Dy4Co3Ge12 (Pmm2)

The starting structure is that of Ho4Ni3Ge12 (Pmm2), with Ho replaced by Dy, and Ni replaced by Co.

VASP relaxed the atoms and the lattice in PBE, with PBE PAW potentials (Co, Ge_d, Dy_3), a 520 eV cutoff, Gaussian smearing of 0.1 eV and 7×7×1 k-points along the computed cell's own vectors. The spins are collinear and spin–orbit coupling is left out, so no moment has an orbital part. An atom's moment is the part within a sphere round it, so the atoms' moments needn't add up to the cell's.

Computing times, on virtual CPUs of a shared Intel Xeon server
Method | k-points | Work | Runs | Total CPU time
PBE (VASP) | 7×7×1 | 1 cell of 19 atoms, relaxed | 6 | 7.3 h
A total includes any relaxation, mostly from another method's geometry, and further runs for band edges, spin states, other properties or references, whose cells and meshes can differ.

The 4f electrons of Dy are frozen in the core, as in Dy³⁺, so no computed moment includes theirs. By Hund's rules the free ion has 10 μB, from spin and orbit together, and a crystal's field can lower that. The PBE formation energy is against the pure elements, each relaxed by the same method, and has no fitted corrections. In a test on known compounds, such values lay typically 0.05 eV per atom from measured enthalpies, and over 0.18 in one case of ten. It doesn't show whether the crystal is stable against other compounds.

The crystal is orthorhombic (Pmm2). Its 19-atom cell in JSON:
{"lattice_angstrom": [[4.084, 0.0, 0.0], [0.0, 4.0883, 0.0], [0.0, 0.0, 21.4398]], "species": ["Co", "Co", "Co", "Ge", "Ge", "Ge", "Ge", "Ge", "Ge", "Ge", "Ge", "Ge", "Ge", "Ge", "Ge", "Dy", "Dy", "Dy", "Dy"], "fractional": [[0.5, 0.0, 0.6089], [0.5, 0.0, 0.3889], [0.0, 0.0, 0.8924], [0.0, 0.0, 0.4393], [0.5, 0.0, 0.9459], [0.5, 0.0, 0.064], [0.0, 0.0, 0.5573], [0.0, 0.0, 0.2061], [0.5, 0.0, 0.7153], [0.5, 0.0, 0.2818], [0.0, 0.0, 0.7866], [0.0, 0.5, 0.0634], [0.5, 0.5, 0.5569], [0.5, 0.5, 0.4398], [0.0, 0.5, 0.9463], [0.0, 0.5, 0.3266], [0.5, 0.5, 0.8341], [0.5, 0.5, 0.1671], [0.0, 0.5, 0.6691]]}

Spin moments in μB, without the 4f electrons of Dy, in the same order of atoms:
PBE: 0.00 0.00 0.00 0.00 0.00 0.00 0.00 0.00 0.00 0.00 0.00 0.00 0.00 0.00 0.00 0.00 0.00 0.00 0.00

Net spin moment of the 19-atom cell, without the 4f electrons of Dy: PBE gives 0.01 μB
Formation energy: PBE gives −0.500 eV/atom
Volume: PBE gives 18.84 Å³ per atom

In PBE the state given has no atom with a moment of 0.1 μB or more, and no gap or one of under 0.1 eV. Its spins started with sizes of 2.5 μB on Co. The crystal was first relaxed from a start with parallel spins, and two other patterns of signs were then tried at that geometry. Both ended with much the same moments as the first. An order that wasn't tried may lie lower. The relaxation kept the symmetry of the atoms and their starting spins. Any distortions of under 0.02 Å were then averaged out.